Relaxed structures: Sr2Pd6Sn

In Sr2Pd6Sn, a fraction x of the Pd atoms was replaced by Ni. Every composition used one cell of 9 atoms with 6 of these sites, and the atoms and the lattice relaxed.

Sr2Pd6Sn (C2/m), relaxed in PBEsol (our DFT code):
{"group": "C2/m", "cell": {"a": 9.986, "b": 5.77, "c": 6.319, "beta": 104.53}, "sites": [["Pd", "4i", 0.1168, 0, 0.6743], ["Pd", "8j", 0.14, 0.2613, 0.324], ["Sn", "2a", 0, 0, 0], ["Sr", "4i", 0.1399, 0.5, 0.8302]]}

Sr2Pd6Sn (C2/m), relaxed in SG4 (VASP):
{"group": "C2/m", "cell": {"a": 9.983, "b": 5.776, "c": 6.329, "beta": 104.49}, "sites": [["Pd", "4i", 0.1169, 0, 0.6742], ["Pd", "8j", 0.1395, 0.2611, 0.3254], ["Sn", "2a", 0, 0, 0], ["Sr", "4i", 0.1406, 0.5, 0.8325]]}

Sr2Pd6Sn (C2/m), relaxed in r2SCAN+rVV10 (our DFT code):
{"group": "C2/m", "cell": {"a": 10.063, "b": 5.801, "c": 6.317, "beta": 104.65}, "sites": [["Pd", "4i", 0.1171, 0, 0.6752], ["Pd", "8j", 0.1401, 0.2619, 0.3225], ["Sn", "2a", 0, 0, 0], ["Sr", "4i", 0.1396, 0.5, 0.8293]]}

Sr2Pd6Sn (C2/m), relaxed in HSE06 (our DFT code):
{"group": "C2/m", "cell": {"a": 10.223, "b": 5.868, "c": 6.307, "beta": 104.96}, "sites": [["Pd", "4i", 0.1172, 0, 0.6783], ["Pd", "8j", 0.1404, 0.2607, 0.3181], ["Sn", "2a", 0, 0, 0], ["Sr", "4i", 0.1383, 0.5, 0.8242]]}

Sr2Pd6Sn (C2/m), relaxed in BLYP (SIESTA):
{"group": "C2/m", "cell": {"a": 10.517, "b": 6.045, "c": 6.449, "beta": 104.72}, "sites": [["Pd", "4i", 0.1186, 0, 0.6733], ["Pd", "8j", 0.1419, 0.2668, 0.318], ["Sn", "2a", 0, 0, 0], ["Sr", "4i", 0.1383, 0.5, 0.8231]]}

Sr2Ni2Pd4Sn (C2), relaxed in PBEsol (our DFT code):
{"group": "C2", "cell": {"a": 9.925, "b": 5.62, "c": 6.231, "beta": 106.17}, "sites": [["Ni", "4c", 0.1456, 0.2583, 0.3337], ["Pd", "4c", 0.1191, 0.001, 0.6709], ["Pd", "4c", 0.141, 0.7289, 0.3265], ["Sn", "2a", 0, 0.0192, 0], ["Sr", "4c", 0.1399, 0.5022, 0.8288]]}

Sr2Ni2Pd4Sn (C2), relaxed in HSE06 (our DFT code):
{"group": "C2", "cell": {"a": 10.153, "b": 5.717, "c": 6.211, "beta": 106.72}, "sites": [["Ni", "4c", 0.1473, 0.2555, 0.3278], ["Pd", "4c", 0.1197, 0.9992, 0.6739], ["Pd", "4c", 0.1415, 0.7307, 0.3182], ["Sn", "2a", 0, 0.0254, 0], ["Sr", "4c", 0.1376, 0.5019, 0.8227]]}

Sr2Ni3Pd3Sn (P1), relaxed in PBEsol (our DFT code):
9
Lattice="4.8834 -2.8113 0.0127 4.8789 2.8035 -0.0059 -1.5538 -0.0181 5.9061" pbc="T T T"
Sr 3.242 0.019 1.005
Ni 5.72 -1.391 2.009
Pd 8.172 0.025 2.021
Pd 5.737 1.278 1.961
Ni 0.17 -0.021 3.904
Ni 2.381 -1.329 3.964
Pd 2.408 1.232 3.962
Sr 4.953 -0.008 4.898
Sn 3.381 -2.738 5.847

Sr2Ni3Pd3Sn (P1), relaxed in SG4 (VASP):
9
Lattice="4.8782 -2.8166 0.0139 4.8691 2.8007 -0.0056 -1.5504 -0.0177 5.9335" pbc="T T T"
Sr 3.238 0.014 0.994
Ni 5.707 -1.396 2.026
Pd 8.149 0.015 2.023
Pd 5.723 1.288 1.988
Ni 0.152 -0.015 3.923
Ni 2.404 -1.341 3.975
Pd 2.412 1.23 3.969
Sr 4.954 -0.011 4.934
Sn 3.377 -2.752 5.883

Sr2Ni3Pd3Sn (P1), relaxed in r2SCAN+rVV10 (our DFT code):
9
Lattice="4.932 -2.8207 0.0093 4.9383 2.8317 -0.0078 -1.5742 -0.0198 5.8774" pbc="T T T"
Sr 3.273 0.031 1.012
Pd 5.81 1.277 1.932
Ni 5.779 -1.397 1.988
Pd 8.281 0.049 2.024
Ni 2.373 -1.318 3.947
Ni 0.197 -0.028 3.885
Pd 2.42 1.243 3.948
Sr 4.997 0.003 4.865
Sn 3.412 -2.736 5.801

Sr2Ni3Pd3Sn (P1), relaxed in HSE06 (our DFT code):
9
Lattice="5.0064 -2.8448 0.0023 5.0138 2.8575 -0.0144 -1.6062 -0.0198 5.8584" pbc="T T T"
Sr 3.335 0.025 1.031
Ni 5.889 -1.427 1.94
Pd 5.908 1.319 1.88
Pd 8.401 0.036 1.989
Ni 0.179 -0.032 3.904
Ni 2.395 -1.35 3.951
Pd 2.436 1.267 3.973
Sr 5.057 0.007 4.803
Sn 3.456 -2.738 5.777

Sr2Ni3Pd3Sn (P1), relaxed in BLYP (SIESTA):
9
Lattice="5.1574 -2.9099 0.0056 5.2001 2.9846 0.0045 -1.6471 -0.0139 5.9055" pbc="T T T"
Sr 3.418 0.069 1.062
Pd 6.13 1.285 1.908
Ni 6.036 -1.405 1.976
Pd 8.735 0.127 2.105
Ni 0.297 -0.024 3.887
Ni 2.422 -1.299 3.986
Pd 2.506 1.305 3.993
Sr 5.224 0.056 4.872
Sn 3.584 -2.796 5.785

Sr2Ni5PdSn (Cm), relaxed in PBEsol (our DFT code):
{"group": "Cm", "cell": {"a": 9.734, "b": 5.547, "c": 5.901, "beta": 106.34}, "sites": [["Ni", "2a", 0.1312, 0, 0.6533], ["Ni", "4b", 0.145, 0.2715, 0.3363], ["Ni", "4b", 0.3461, 0.217, 0.6685], ["Pd", "2a", 0.387, 0.5, 0.3536], ["Sn", "2a", 0.0021, 0, 0.9859], ["Sr", "2a", 0.1367, 0.5, 0.8231], ["Sr", "2a", 0.3608, 0, 0.1744]]}

Sr2Ni5PdSn (Cm), relaxed in HSE06 (our DFT code):
{"group": "Cm", "cell": {"a": 10.003, "b": 5.622, "c": 5.858, "beta": 107.25}, "sites": [["Ni", "2a", 0.3674, 0.5, 0.3431], ["Ni", "4b", 0.1562, 0.2817, 0.3241], ["Ni", "4b", 0.3536, 0.233, 0.6729], ["Pd", "2a", 0.1123, 0, 0.643], ["Sn", "2a", 0.4981, 0.5, 0.0164], ["Sr", "2a", 0.1363, 0.5, 0.8191], ["Sr", "2a", 0.3661, 0, 0.1843]]}

Sr2Ni6Sn (C2/m), relaxed in PBEsol (our DFT code):
{"group": "C2/m", "cell": {"a": 9.34, "b": 5.463, "c": 5.919, "beta": 103.96}, "sites": [["Ni", "4i", 0.1165, 0, 0.6462], ["Ni", "8j", 0.1461, 0.2734, 0.3422], ["Sn", "2a", 0, 0, 0], ["Sr", "4i", 0.1401, 0.5, 0.8293]]}

Sr2Ni6Sn (C2/m), relaxed in SG4 (VASP):
{"group": "C2/m", "cell": {"a": 9.351, "b": 5.47, "c": 5.937, "beta": 103.92}, "sites": [["Ni", "4i", 0.1163, 0, 0.6473], ["Ni", "8j", 0.1454, 0.2723, 0.3433], ["Sn", "2a", 0, 0, 0], ["Sr", "4i", 0.1406, 0.5, 0.8307]]}

Sr2Ni6Sn (C2/m), relaxed in r2SCAN+rVV10 (our DFT code):
{"group": "C2/m", "cell": {"a": 9.447, "b": 5.507, "c": 5.889, "beta": 104.34}, "sites": [["Ni", "4i", 0.1177, 0, 0.6423], ["Ni", "8j", 0.1481, 0.2763, 0.3407], ["Sn", "2a", 0, 0, 0], ["Sr", "4i", 0.1394, 0.5, 0.8283]]}

Sr2Ni6Sn (C2/m), relaxed in HSE06 (our DFT code):
{"group": "C2/m", "cell": {"a": 9.618, "b": 5.525, "c": 5.881, "beta": 105.1}, "sites": [["Ni", "4i", 0.1171, 0, 0.648], ["Ni", "8j", 0.1492, 0.2694, 0.3334], ["Sn", "2a", 0, 0, 0], ["Sr", "4i", 0.1363, 0.5, 0.8212]]}

Sr2Ni6Sn (C2/m), relaxed in BLYP (SIESTA):
{"group": "C2/m", "cell": {"a": 9.71, "b": 5.643, "c": 6.039, "beta": 104.75}, "sites": [["Ni", "4i", 0.1188, 0, 0.6383], ["Ni", "8j", 0.1495, 0.2796, 0.3397], ["Sn", "2a", 0, 0, 0], ["Sr", "4i", 0.1389, 0.5, 0.8282]]}
